Relaxed structures: HfTiZr2O2

The Zr and Hf atoms of HfTiZr2O2 were arranged in different patterns on the sites that they share. All patterns used one cell of 12 atoms with 6 of these sites, and the atoms and the lattice relaxed.

HfTiZr2O2 (Pm), Pm order with 46% unlike pairs, relaxed in r2SCAN:
{"group": "Pm", "cell": {"a": 5.12, "b": 3.184, "c": 5.495, "beta": 90.2}, "sites": [["Hf", "1a", 0.9993, 0, 0.4959], ["O", "1a", 0.2463, 0, 0.1569], ["O", "1b", 0.2505, 0.5, 0.6773], ["Ti", "1b", 0.0007, 0.5, 0.0009], ["Zr", "1a", 0.5314, 0, 0.8374], ["Zr", "1b", 0.521, 0.5, 0.3316]]}

HfTiZr2O2 (Pm), Pm order with 46% unlike pairs, relaxed in PBEsol:
{"group": "Pm", "cell": {"a": 5.022, "b": 3.182, "c": 5.49, "beta": 90.33}, "sites": [["Hf", "1b", 0.0029, 0.5, 0.4957], ["O", "1a", 0.251, 0, 0.6782], ["O", "1b", 0.2452, 0.5, 0.1558], ["Ti", "1a", 0.0097, 0, 0.0006], ["Zr", "1a", 0.5138, 0, 0.3319], ["Zr", "1b", 0.5266, 0.5, 0.8378]]}

HfTiZr2O2 (Pm), Pm order with 62% unlike pairs, relaxed in r2SCAN:
{"group": "Pm", "cell": {"a": 5.112, "b": 3.186, "c": 5.504, "beta": 90.15}, "sites": [["Hf", "1a", 0.5186, 0, 0.3309], ["O", "1a", 0.2549, 0, 0.6769], ["O", "1b", 0.2513, 0.5, 0.157], ["Ti", "1a", 0.9983, 0, 0.0018], ["Zr", "1b", 0.5296, 0.5, 0.8369], ["Zr", "1b", 0.9964, 0.5, 0.4965]]}

HfTiZr2O2 (Pm), Pm order with 62% unlike pairs, relaxed in PBEsol:
{"group": "Pm", "cell": {"a": 5.015, "b": 3.184, "c": 5.498, "beta": 90.24}, "sites": [["Hf", "1a", 0.5127, 0, 0.3312], ["O", "1a", 0.2541, 0, 0.6779], ["O", "1b", 0.249, 0.5, 0.156], ["Ti", "1a", 0.0074, 0, 0.0013], ["Zr", "1b", 0.0013, 0.5, 0.4967], ["Zr", "1b", 0.5247, 0.5, 0.837]]}

HfTiZr2O2 (P1), relaxed in PBEsol:
12
Lattice="1.5806 -2.7592 5.0113 1.6004 -2.7485 -5.0117 6.3568 -0.003 -0.0123" pbc="T T T"
Zr 3.172 -3.679 -2.633
Hf 6.377 -3.666 -2.578
O 4.706 -4.657 -1.284
O 8.011 -4.534 -1.251
O 3.075 -1.868 -1.276
O 6.464 -1.798 -1.259
Ti 7.944 -2.763 -0.037
Zr 4.784 -2.744 -0.03
Hf 3.158 -3.685 2.354
Zr 6.361 -3.671 2.457
Zr 4.777 -2.752 4.986
Ti 7.927 -2.763 4.979

HfTiZr2O2 (Cm), relaxed in PBEsol:
{"group": "Cm", "cell": {"a": 10.028, "b": 6.361, "c": 7.422, "beta": 132.19}, "sites": [["Hf", "2a", 0.0034, 0, 0.5041], ["Hf", "2a", 0.0968, 0, 0.1624], ["O", "2a", 0.2953, 0, 0.8459], ["O", "2a", 0.3016, 0.5, 0.8551], ["O", "4b", 0.0342, 0.2428, 0.3154], ["Ti", "4b", 0.2523, 0.2495, 0.999], ["Zr", "2a", 0.0056, 0.5, 0.504], ["Zr", "2a", 0.094, 0.5, 0.1632], ["Zr", "4b", 0.3396, 0.2501, 0.6682]]}
